Relaxed structures: Cs2AgAuCl6

Films of Cs2AgAuCl6 with (100) faces were cut to different thicknesses. Each has the bulk's composition, and bare surfaces. The in-plane lattice was held at the bulk's, and all atoms relaxed.

Cs2AgAuCl6 (I4/mmm), relaxed in HSE06:
{"group": "I4/mmm", "cell": {"a": 7.472, "c": 11.45}, "sites": [["Ag", "2a", 0, 0, 0], ["Au", "2b", 0, 0, 0.5], ["Cl", "4e", 0, 0, 0.2082], ["Cl", "8h", 0.2181, 0.2181, 0.5], ["Cs", "4d", 0, 0.5, 0.25]]}

Cs2AgAuCl6 (I4/mmm), relaxed in r2SCAN+D3(BJ)+SOC:
{"group": "I4/mmm", "cell": {"a": 7.227, "c": 11.052}, "sites": [["Ag", "2a", 0, 0, 0], ["Au", "2b", 0, 0, 0.5], ["Cl", "4e", 0, 0, 0.2173], ["Cl", "8h", 0.2289, 0.2289, 0.5], ["Cs", "4d", 0, 0.5, 0.25]]}

The (100) surface of Cs2AgAuCl6 (I4/mmm), 3.6 Å film, relaxed in HSE06:
10
Lattice="11.4493 0 0 0 7.4747 0 0 0 16.3008" pbc="T T F"
Cl 0 2.105 6.534
Cl 0 5.37 6.534
Cs 2.399 0 8.15
Cs 9.05 0 8.15
Au 0 3.737 8.15
Cl 3.405 3.737 8.15
Ag 5.725 3.737 8.15
Cl 8.045 3.737 8.15
Cl 0 2.105 9.767
Cl 0 5.37 9.767

The (100) surface of Cs2AgAuCl6 (I4/mmm), 3.6 Å film, relaxed in PBEsol:
10
Lattice="10.9933 0 0 0 7.1983 0 0 0 16.3008" pbc="T T F"
Cl 0 1.97 6.531
Cl 0 5.228 6.531
Cs 2.364 0 8.15
Cs 8.629 0 8.15
Au 0 3.599 8.15
Cl 3.216 3.599 8.15
Ag 5.497 3.599 8.15
Cl 7.777 3.599 8.15
Cl 0 1.97 9.77
Cl 0 5.228 9.77

The (100) surface of Cs2AgAuCl6 (I4/mmm), 3.6 Å film, relaxed in r2SCAN:
10
Lattice="11.1861 0 0 0 7.2895 0 0 0 16.3008" pbc="T T F"
Cl 0 2.008 6.521
Cl 0 5.282 6.521
Cs 2.414 0 8.15
Cs 8.772 0 8.15
Au 0 3.645 8.15
Cl 3.28 3.645 8.15
Ag 5.593 3.645 8.15
Cl 7.906 3.645 8.15
Cl 0 2.008 9.78
Cl 0 5.282 9.78

The (100) surface of Cs2AgAuCl6 (I4/mmm), 7.2 Å film, relaxed in HSE06:
20
Lattice="11.4493 0 0 0 7.4747 0 0 0 19.8999" pbc="T T F"
Cl 0 2.086 6.426
Cl 0 5.388 6.426
Au 0 3.737 8.014
Cl 3.378 3.737 8.094
Ag 5.725 3.737 8.057
Cl 8.071 3.737 8.094
Cs 2.582 0 8.236
Cs 8.868 0 8.236
Cl 0 2.13 9.671
Cl 0 5.345 9.671
Cl 5.725 1.608 10.229
Cl 5.725 5.867 10.229
Cs 3.143 3.737 11.664
Cs 8.306 3.737 11.664
Ag 0 0 11.843
Cl 2.347 0 11.806
Cl 9.103 0 11.806
Au 5.725 0 11.886
Cl 5.725 1.651 13.474
Cl 5.725 5.824 13.474

The (100) surface of Cs2AgAuCl6 (I4/mmm), 7.2 Å film, relaxed in PBEsol:
20
Lattice="10.9933 0 0 0 7.1983 0 0 0 19.8999" pbc="T T F"
Cl 0 1.927 6.542
Cl 0 5.271 6.542
Au 0 3.599 8.129
Cl 3.184 3.599 8.097
Cl 7.809 3.599 8.097
Ag 5.497 3.599 8.197
Cs 2.501 0 8.255
Cs 8.493 0 8.255
Cl 0 1.992 9.808
Cl 0 5.206 9.808
Cl 5.497 1.607 10.092
Cl 5.497 5.591 10.092
Cs 2.996 3.599 11.645
Cs 7.997 3.599 11.645
Ag 0 0 11.703
Cl 2.313 0 11.803
Au 5.497 0 11.771
Cl 8.681 0 11.803
Cl 5.497 1.672 13.358
Cl 5.497 5.526 13.358

The (100) surface of Cs2AgAuCl6 (I4/mmm), 7.2 Å film, relaxed in r2SCAN:
20
Lattice="11.1861 0 0 0 7.2895 0 0 0 19.8999" pbc="T T F"
Cl 0 1.971 6.506
Cl 0 5.318 6.506
Au 0 3.645 8.104
Cl 3.245 3.645 8.074
Cl 7.942 3.645 8.074
Cs 2.571 0 8.23
Cs 8.616 0 8.23
Ag 5.593 3.645 8.163
Cl 0 2.026 9.789
Cl 0 5.263 9.789
Cl 5.593 1.618 10.111
Cl 5.593 5.671 10.111
Ag 0 0 11.737
Cs 3.022 3.645 11.67
Cs 8.164 3.645 11.67
Cl 2.348 0 11.826
Au 5.593 0 11.796
Cl 8.838 0 11.826
Cl 5.593 1.673 13.394
Cl 5.593 5.616 13.394

The (100) surface of Cs2AgAuCl6 (I4/mmm), 10.8 Å film, relaxed in HSE06:
30
Lattice="11.4493 0 0 0 7.4747 0 0 0 23.499" pbc="T T F"
Cl 0 2.089 6.346
Cl 0 5.385 6.346
Au 0 3.737 7.935
Cl 3.373 3.737 8.045
Ag 5.725 3.737 8.042
Cl 8.076 3.737 8.045
Cs 2.614 0 8.146
Cs 8.835 0 8.146
Cl 0 2.12 9.587
Cl 0 5.355 9.587
Cl 5.725 1.622 10.113
Cl 5.725 5.853 10.113
Ag 0 0 11.749
Cl 2.378 0 11.749
Au 5.725 0 11.749
Cl 9.071 0 11.749
Cs 2.917 3.737 11.749
Cs 8.532 3.737 11.749
Cl 5.725 1.622 13.386
Cl 5.725 5.853 13.386
Cl 0 2.12 13.912
Cl 0 5.355 13.912
Cs 2.614 0 15.353
Cs 8.835 0 15.353
Cl 3.373 3.737 15.454
Ag 5.725 3.737 15.457
Cl 8.076 3.737 15.454
Au 0 3.737 15.564
Cl 0 2.089 17.153
Cl 0 5.385 17.153

The (100) surface of Cs2AgAuCl6 (I4/mmm), 10.8 Å film, relaxed in PBEsol:
30
Lattice="10.9933 0 0 0 7.1983 0 0 0 23.499" pbc="T T F"
Cl 0 1.935 6.531
Cl 0 5.264 6.531
Au 0 3.599 8.119
Cl 3.178 3.599 8.082
Cl 7.815 3.599 8.082
Cs 2.538 0 8.22
Cs 8.455 0 8.22
Ag 5.497 3.599 8.213
Cl 0 1.979 9.787
Cl 0 5.22 9.787
Cl 5.497 1.637 10.087
Cl 5.497 5.562 10.087
Ag 0 0 11.749
Cl 2.354 0 11.749
Au 5.497 0 11.749
Cl 8.639 0 11.749
Cs 2.817 3.599 11.749
Cs 8.176 3.599 11.749
Cl 5.497 1.637 13.412
Cl 5.497 5.562 13.412
Cl 0 1.979 13.712
Cl 0 5.22 13.712
Cs 2.538 0 15.279
Cs 8.455 0 15.279
Ag 5.497 3.599 15.285
Au 0 3.599 15.38
Cl 3.178 3.599 15.417
Cl 7.815 3.599 15.417
Cl 0 1.935 16.968
Cl 0 5.264 16.968

The (100) surface of Cs2AgAuCl6 (I4/mmm), 10.8 Å film, relaxed in r2SCAN:
30
Lattice="11.1861 0 0 0 7.2895 0 0 0 23.499" pbc="T T F"
Cl 0 1.978 6.469
Cl 0 5.311 6.469
Cl 3.24 3.645 8.047
Cl 7.947 3.645 8.047
Au 0 3.645 8.067
Cs 2.6 0 8.174
Cs 8.586 0 8.174
Ag 5.593 3.645 8.169
Cl 0 2.015 9.742
Cl 0 5.275 9.742
Cl 5.593 1.645 10.082
Cl 5.593 5.644 10.082
Ag 0 0 11.749
Cl 2.393 0 11.749
Au 5.593 0 11.749
Cl 8.793 0 11.749
Cs 2.842 3.645 11.749
Cs 8.344 3.645 11.749
Cl 5.593 1.645 13.417
Cl 5.593 5.644 13.417
Cl 0 2.015 13.756
Cl 0 5.275 13.756
Cs 2.6 0 15.325
Cs 8.586 0 15.325
Ag 5.593 3.645 15.33
Au 0 3.645 15.432
Cl 3.24 3.645 15.452
Cl 7.947 3.645 15.452
Cl 0 1.978 17.03
Cl 0 5.311 17.03

The (100) surface of Cs2AgAuCl6 (I4/mmm), 14.4 Å film, relaxed in HSE06:
40
Lattice="11.4493 0 0 0 7.4747 0 0 0 27.0981" pbc="T T F"
Cl 0 2.089 6.267
Cl 0 5.385 6.267
Au 0 3.737 7.856
Cl 3.374 3.737 7.974
Ag 5.725 3.737 7.972
Cl 8.075 3.737 7.974
Cs 2.61 0 8.078
Cs 8.84 0 8.078
Cl 0 2.12 9.507
Cl 0 5.354 9.507
Cl 5.725 1.62 10.04
Cl 5.725 5.855 10.04
Ag 0 0 11.709
Cl 2.382 0 11.669
Au 5.725 0 11.676
Cl 9.067 0 11.669
Cs 2.881 3.737 11.653
Cs 8.568 3.737 11.653
Cl 5.725 1.632 13.307
Cl 5.725 5.842 13.307
Cl 0 2.105 13.791
Cl 0 5.37 13.791
Cs 2.843 0 15.445
Cs 8.606 0 15.445
Au 0 3.737 15.422
Cl 3.343 3.737 15.429
Ag 5.725 3.737 15.389
Cl 8.107 3.737 15.429
Cl 0 2.118 17.058
Cl 0 5.357 17.058
Cl 5.725 1.617 17.591
Cl 5.725 5.858 17.591
Cs 3.115 3.737 19.02
Cs 8.334 3.737 19.02
Ag 0 0 19.126
Cl 2.351 0 19.124
Cl 9.099 0 19.124
Au 5.725 0 19.242
Cl 5.725 1.648 20.831
Cl 5.725 5.827 20.831

The (100) surface of Cs2AgAuCl6 (I4/mmm), 14.4 Å film, relaxed in PBEsol:
40
Lattice="10.9933 0 0 0 7.1983 0 0 0 27.0981" pbc="T T F"
Cl 0 1.934 6.524
Cl 0 5.264 6.524
Au 0 3.599 8.113
Cl 3.181 3.599 8.086
Cl 7.813 3.599 8.086
Cs 2.527 0 8.219
Cs 8.466 0 8.219
Ag 5.497 3.599 8.227
Cl 0 1.977 9.781
Cl 0 5.221 9.781
Cl 5.497 1.632 10.081
Cl 5.497 5.566 10.081
Cl 2.361 0 11.729
Au 5.497 0 11.742
Cl 8.632 0 11.729
Cs 2.771 3.599 11.733
Cs 8.222 3.599 11.733
Ag 0 0 11.759
Cl 5.497 1.653 13.394
Cl 5.497 5.545 13.394
Cl 0 1.946 13.704
Cl 0 5.252 13.704
Ag 5.497 3.599 15.339
Cs 2.726 0 15.365
Cs 8.268 0 15.365
Au 0 3.599 15.356
Cl 3.136 3.599 15.369
Cl 7.858 3.599 15.369
Cl 0 1.967 17.017
Cl 0 5.231 17.017
Cl 5.497 1.622 17.317
Cl 5.497 5.576 17.317
Ag 0 0 18.872
Cs 2.969 3.599 18.879
Cs 8.024 3.599 18.879
Cl 2.316 0 19.012
Au 5.497 0 18.985
Cl 8.677 0 19.012
Cl 5.497 1.665 20.574
Cl 5.497 5.533 20.574

The (100) surface of Cs2AgAuCl6 (I4/mmm), 14.4 Å film, relaxed in r2SCAN:
40
Lattice="11.1861 0 0 0 7.2895 0 0 0 27.0981" pbc="T T F"
Cl 0 1.978 6.442
Cl 0 5.311 6.442
Au 0 3.645 8.041
Cl 3.242 3.645 8.024
Cl 7.944 3.645 8.024
Cs 2.592 0 8.151
Cs 8.595 0 8.151
Ag 5.593 3.645 8.153
Cl 0 2.013 9.716
Cl 0 5.276 9.716
Cl 5.593 1.641 10.052
Cl 5.593 5.649 10.052
Ag 0 0 11.743
Cl 2.399 0 11.713
Au 5.593 0 11.718
Cl 8.787 0 11.713
Cs 2.811 3.645 11.712
Cs 8.376 3.645 11.712
Cl 5.593 1.659 13.376
Cl 5.593 5.63 13.376
Cl 0 1.985 13.722
Cl 0 5.304 13.722
Cs 2.783 0 15.386
Cs 8.404 0 15.386
Au 0 3.645 15.38
Cl 3.194 3.645 15.385
Ag 5.593 3.645 15.355
Cl 7.992 3.645 15.385
Cl 0 2.004 17.046
Cl 0 5.286 17.046
Cl 5.593 1.631 17.382
Cl 5.593 5.658 17.382
Ag 0 0 18.945
Cs 3.001 3.645 18.947
Cs 8.185 3.645 18.947
Cl 2.351 0 19.074
Au 5.593 0 19.057
Cl 8.835 0 19.074
Cl 5.593 1.667 20.656
Cl 5.593 5.623 20.656

The (100) surface of Cs2AgAuCl6 (I4/mmm), 14.4 Å film, relaxed in r2SCAN+D3(BJ)+SOC:
40
Lattice="11.0512 0 0 0 7.2261 0 0 0 27.0981" pbc="T T F"
Cl 0 1.946 6.478
Cl 0 5.28 6.478
Cl 3.18 3.613 8.04
Cl 7.871 3.613 8.04
Au 0 3.613 8.074
Cs 2.585 0 8.182
Cs 8.466 0 8.182
Ag 5.526 3.613 8.157
Cl 0 1.988 9.751
Cl 0 5.239 9.751
Cl 5.526 1.639 10.071
Cl 5.526 5.587 10.071
Cl 2.398 0 11.729
Au 5.526 0 11.734
Cl 8.653 0 11.729
Cs 2.774 3.613 11.727
Cs 8.278 3.613 11.727
Ag 0 0 11.752
Cl 5.526 1.655 13.389
Cl 5.526 5.571 13.389
Cl 0 1.958 13.71
Cl 0 5.268 13.71
Ag 5.526 3.613 15.346
Cs 2.752 0 15.371
Cs 8.299 0 15.371
Au 0 3.613 15.364
Cl 3.128 3.613 15.369
Cl 7.924 3.613 15.369
Cl 0 1.974 17.027
Cl 0 5.252 17.027
Cl 5.526 1.626 17.347
Cl 5.526 5.601 17.347
Ag 0 0 18.941
Cs 2.941 3.613 18.916
Cs 8.11 3.613 18.916
Au 5.526 0 19.024
Cl 2.346 0 19.058
Cl 8.705 0 19.058
Cl 5.526 1.667 20.62
Cl 5.526 5.559 20.62
